Relaxed structures: PdAuSn8

Hydrostatic pressure was applied to PdAuSn8. The atoms and the lattice relaxed at each pressure.

PdAuSn8 (C222), at 2 GPa, relaxed in PBE (VASP):
{"group": "C222", "cell": {"a": 6.553, "b": 11.657, "c": 6.486}, "sites": [["Au", "2c", 0, 0.5, 0.5], ["Pd", "2a", 0, 0, 0], ["Sn", "8l", 0.1601, 0.1297, 0.6718], ["Sn", "8l", 0.1717, 0.3728, 0.1608]]}

PdAuSn8 (C222), at 4 GPa, relaxed in PBE (VASP):
{"group": "C222", "cell": {"a": 6.482, "b": 11.558, "c": 6.425}, "sites": [["Au", "2c", 0, 0.5, 0.5], ["Pd", "2a", 0, 0, 0], ["Sn", "8l", 0.159, 0.1308, 0.6721], ["Sn", "8l", 0.1703, 0.3718, 0.1613]]}

PdAuSn8 (C222), at 8 GPa, relaxed in PBE (VASP):
{"group": "C222", "cell": {"a": 6.372, "b": 11.394, "c": 6.322}, "sites": [["Au", "2c", 0, 0.5, 0.5], ["Pd", "2a", 0, 0, 0], ["Sn", "8l", 0.1574, 0.1322, 0.6722], ["Sn", "8l", 0.1684, 0.3704, 0.1619]]}
